Relaxed structures: Ti2NbAl5

In Ti2NbAl5, every Nb atom was replaced by Mo, Ta or W. Each began in the structure of Ti2NbAl5, and the atoms and the lattice relaxed within its symmetry.

Ti2NbAl5 (Pmmm), relaxed in vdW-DF-cx (VASP):
{"group": "Pmmm", "cell": {"a": 3.869, "b": 4.032, "c": 8.157}, "sites": [["Al", "1a", 0, 0, 0], ["Al", "1c", 0, 0, 0.5], ["Al", "1h", 0.5, 0.5, 0.5], ["Al", "2s", 0.5, 0, 0.2439], ["Nb", "1f", 0.5, 0.5, 0], ["Ti", "2r", 0, 0.5, 0.2665]]}

Ti2NbAl5 (Pmmm), relaxed in MS-PBEl (VASP):
{"group": "Pmmm", "cell": {"a": 3.889, "b": 4.06, "c": 8.188}, "sites": [["Al", "1a", 0, 0, 0], ["Al", "1c", 0, 0, 0.5], ["Al", "1h", 0.5, 0.5, 0.5], ["Al", "2s", 0.5, 0, 0.2435], ["Nb", "1f", 0.5, 0.5, 0], ["Ti", "2r", 0, 0.5, 0.2657]]}

Ti2NbAl5 (Pmmm), relaxed in SCAN (VASP):
{"group": "Pmmm", "cell": {"a": 3.873, "b": 4.029, "c": 8.143}, "sites": [["Al", "1a", 0, 0, 0], ["Al", "1c", 0, 0, 0.5], ["Al", "1h", 0.5, 0.5, 0.5], ["Al", "2s", 0.5, 0, 0.2442], ["Nb", "1f", 0.5, 0.5, 0], ["Ti", "2r", 0, 0.5, 0.2666]]}

Ti2NbAl5 (Pmmm), relaxed in HSE06 (our DFT code):
{"group": "Pmmm", "cell": {"a": 3.865, "b": 4.04, "c": 8.156}, "sites": [["Al", "1a", 0, 0, 0], ["Al", "1c", 0, 0, 0.5], ["Al", "1h", 0.5, 0.5, 0.5], ["Al", "2s", 0.5, 0, 0.2429], ["Nb", "1f", 0.5, 0.5, 0], ["Ti", "2r", 0, 0.5, 0.2673]]}

Ti2NbAl5 (Pmmm), relaxed in HSE12s (our DFT code):
{"group": "Pmmm", "cell": {"a": 3.86, "b": 4.046, "c": 8.136}, "sites": [["Al", "1a", 0, 0, 0], ["Al", "1c", 0, 0, 0.5], ["Al", "1h", 0.5, 0.5, 0.5], ["Al", "2s", 0.5, 0, 0.243], ["Nb", "1f", 0.5, 0.5, 0], ["Ti", "2r", 0, 0.5, 0.267]]}

Ti2MoAl5 (Pmmm), relaxed in MS-PBEl (VASP):
{"group": "Pmmm", "cell": {"a": 3.814, "b": 4.087, "c": 8.075}, "sites": [["Al", "1a", 0, 0, 0], ["Al", "1c", 0, 0, 0.5], ["Al", "1h", 0.5, 0.5, 0.5], ["Al", "2s", 0.5, 0, 0.2374], ["Mo", "1f", 0.5, 0.5, 0], ["Ti", "2r", 0, 0.5, 0.2591]]}

Ti2MoAl5 (Pmmm), relaxed in SCAN (VASP):
{"group": "Pmmm", "cell": {"a": 3.787, "b": 4.058, "c": 8.044}, "sites": [["Al", "1a", 0, 0, 0], ["Al", "1c", 0, 0, 0.5], ["Al", "1h", 0.5, 0.5, 0.5], ["Al", "2s", 0.5, 0, 0.2375], ["Mo", "1f", 0.5, 0.5, 0], ["Ti", "2r", 0, 0.5, 0.2585]]}

Ti2MoAl5 (Pmmm), relaxed in HSE06 (our DFT code):
{"group": "Pmmm", "cell": {"a": 3.769, "b": 4.095, "c": 8.019}, "sites": [["Al", "1a", 0, 0, 0], ["Al", "1c", 0, 0, 0.5], ["Al", "1h", 0.5, 0.5, 0.5], ["Al", "2s", 0.5, 0, 0.2364], ["Mo", "1f", 0.5, 0.5, 0], ["Ti", "2r", 0, 0.5, 0.2601]]}

Ti2MoAl5 (Pmmm), relaxed in HSE12s (our DFT code):
{"group": "Pmmm", "cell": {"a": 3.764, "b": 4.109, "c": 7.988}, "sites": [["Al", "1a", 0, 0, 0], ["Al", "1c", 0, 0, 0.5], ["Al", "1h", 0.5, 0.5, 0.5], ["Al", "2s", 0.5, 0, 0.2358], ["Mo", "1f", 0.5, 0.5, 0], ["Ti", "2r", 0, 0.5, 0.2591]]}

Ti2TaAl5 (Pmmm), relaxed in vdW-DF-cx (VASP):
{"group": "Pmmm", "cell": {"a": 3.864, "b": 4.042, "c": 8.132}, "sites": [["Al", "1a", 0, 0, 0], ["Al", "1c", 0, 0, 0.5], ["Al", "1h", 0.5, 0.5, 0.5], ["Al", "2s", 0.5, 0, 0.2429], ["Ta", "1f", 0.5, 0.5, 0], ["Ti", "2r", 0, 0.5, 0.2653]]}

Ti2TaAl5 (Pmmm), relaxed in MS-PBEl (VASP):
{"group": "Pmmm", "cell": {"a": 3.882, "b": 4.066, "c": 8.161}, "sites": [["Al", "1a", 0, 0, 0], ["Al", "1c", 0, 0, 0.5], ["Al", "1h", 0.5, 0.5, 0.5], ["Al", "2s", 0.5, 0, 0.242], ["Ta", "1f", 0.5, 0.5, 0], ["Ti", "2r", 0, 0.5, 0.2638]]}

Ti2TaAl5 (Pmmm), relaxed in SCAN (VASP):
{"group": "Pmmm", "cell": {"a": 3.861, "b": 4.037, "c": 8.097}, "sites": [["Al", "1a", 0, 0, 0], ["Al", "1c", 0, 0, 0.5], ["Al", "1h", 0.5, 0.5, 0.5], ["Al", "2s", 0.5, 0, 0.2425], ["Ta", "1f", 0.5, 0.5, 0], ["Ti", "2r", 0, 0.5, 0.265]]}

Ti2TaAl5 (Pmmm), relaxed in HSE06 (our DFT code):
{"group": "Pmmm", "cell": {"a": 3.861, "b": 4.051, "c": 8.132}, "sites": [["Al", "1a", 0, 0, 0], ["Al", "1c", 0, 0, 0.5], ["Al", "1h", 0.5, 0.5, 0.5], ["Al", "2s", 0.5, 0, 0.2421], ["Ta", "1f", 0.5, 0.5, 0], ["Ti", "2r", 0, 0.5, 0.2663]]}

Ti2TaAl5 (Pmmm), relaxed in HSE12s (our DFT code):
{"group": "Pmmm", "cell": {"a": 3.856, "b": 4.057, "c": 8.114}, "sites": [["Al", "1a", 0, 0, 0], ["Al", "1c", 0, 0, 0.5], ["Al", "1h", 0.5, 0.5, 0.5], ["Al", "2s", 0.5, 0, 0.2422], ["Ta", "1f", 0.5, 0.5, 0], ["Ti", "2r", 0, 0.5, 0.2661]]}

Ti2WAl5 (Pmmm), relaxed in PBEsol (our DFT code):
{"group": "Pmmm", "cell": {"a": 3.788, "b": 4.046, "c": 8.014}, "sites": [["Al", "1a", 0, 0, 0], ["Al", "1c", 0, 0, 0.5], ["Al", "1h", 0.5, 0.5, 0.5], ["Al", "2s", 0.5, 0, 0.238], ["Ti", "2r", 0, 0.5, 0.2582], ["W", "1f", 0.5, 0.5, 0]]}

Ti2WAl5 (Pmmm), relaxed in MS-PBEl (VASP):
{"group": "Pmmm", "cell": {"a": 3.835, "b": 4.077, "c": 8.034}, "sites": [["Al", "1a", 0, 0, 0], ["Al", "1c", 0, 0, 0.5], ["Al", "1h", 0.5, 0.5, 0.5], ["Al", "2s", 0.5, 0, 0.2365], ["Ti", "2r", 0, 0.5, 0.2566], ["W", "1f", 0.5, 0.5, 0]]}

Ti2WAl5 (Pmmm), relaxed in SCAN (VASP):
{"group": "Pmmm", "cell": {"a": 3.796, "b": 4.063, "c": 7.997}, "sites": [["Al", "1a", 0, 0, 0], ["Al", "1c", 0, 0, 0.5], ["Al", "1h", 0.5, 0.5, 0.5], ["Al", "2s", 0.5, 0, 0.2362], ["Ti", "2r", 0, 0.5, 0.2569], ["W", "1f", 0.5, 0.5, 0]]}

Ti2WAl5 (Pmmm), relaxed in HSE06 (our DFT code):
{"group": "Pmmm", "cell": {"a": 3.78, "b": 4.09, "c": 8.01}, "sites": [["Al", "1a", 0, 0, 0], ["Al", "1c", 0, 0, 0.5], ["Al", "1h", 0.5, 0.5, 0.5], ["Al", "2s", 0.5, 0, 0.2364], ["Ti", "2r", 0, 0.5, 0.259], ["W", "1f", 0.5, 0.5, 0]]}

Ti2WAl5 (Pmmm), relaxed in HSE12s (our DFT code):
{"group": "Pmmm", "cell": {"a": 3.775, "b": 4.101, "c": 7.982}, "sites": [["Al", "1a", 0, 0, 0], ["Al", "1c", 0, 0, 0.5], ["Al", "1h", 0.5, 0.5, 0.5], ["Al", "2s", 0.5, 0, 0.2358], ["Ti", "2r", 0, 0.5, 0.2584], ["W", "1f", 0.5, 0.5, 0]]}
